Crystal record: BaSrCr2O6 (Fm-3m)

BaSrCr2O6 was derived from BaSrMo2O6 (I-42m; itself made from SrTiO3 by substitution) by replacing Mo by Cr.

VASP relaxed the cell in PBEsol, with PBE PAW potentials (O, Cr_pv, Sr_sv, Ba_sv), a 520 eV cutoff, Gaussian smearing of 0.1 eV. A copy was also relaxed with the machine-learned potential PET-OMat-S.

Computing times, on virtual CPUs of a shared server
Method | k-points | One run
PBEsol (VASP) | 8×8×8 | 2.9 min on 2 CPUs
PET-OMat-S | n/a | under 1 s on 1 CPU
One run is the wall time to compute the 10-atom cell from scratch, at fixed geometry with those k-points, plus any analysis of its bands, orbitals and charges, which differs between methods.

The density of states is a broadened average over interpolated bands, and can be 20% or more from the value at the Fermi level itself. PBEsol often misses the gap of magnetic compounds like this one. Bulk BaSrCr2O6 was computed with parallel spins. At its relaxed geometry under PBEsol, the lower of two antiparallel starts ends about 105 meV per magnetic atom lower, so the moment, gap and stability given are not the ground state's.

data_BaSrCr2O6
_symmetry_space_group_name_H-M 'Fm-3m'
_symmetry_Int_Tables_number 225
_cell_length_a 7.702
_cell_length_b 7.702
_cell_length_c 7.702
_cell_angle_alpha 90
_cell_angle_beta 90
_cell_angle_gamma 90
loop_
_atom_site_label
_atom_site_fract_x
_atom_site_fract_y
_atom_site_fract_z
O1 0 0.25 0.25
Sr1 0 0 0
Cr1 0.25 0.25 0.25
Ba1 0 0 0.5

At 0 K, PET-OMat-S finds it unstable, with imaginary vibration at the zone centre (down to 387i cm⁻¹).

Property | PBEsol | PET-OMat-S
Formation energy (eV/atom) | −2.432 | n/a
Spin moment per atom (μB) | 0.40 | n/a
Volume per atom (Å³) | 11.42 | 12.15
Bulk modulus (GPa) | n/a | 148
Density of states at E_F (states/eV per atom) | 0.71 | n/a

It has no band gap in PBEsol, and the states at the Fermi level are mainly Cr d and O p.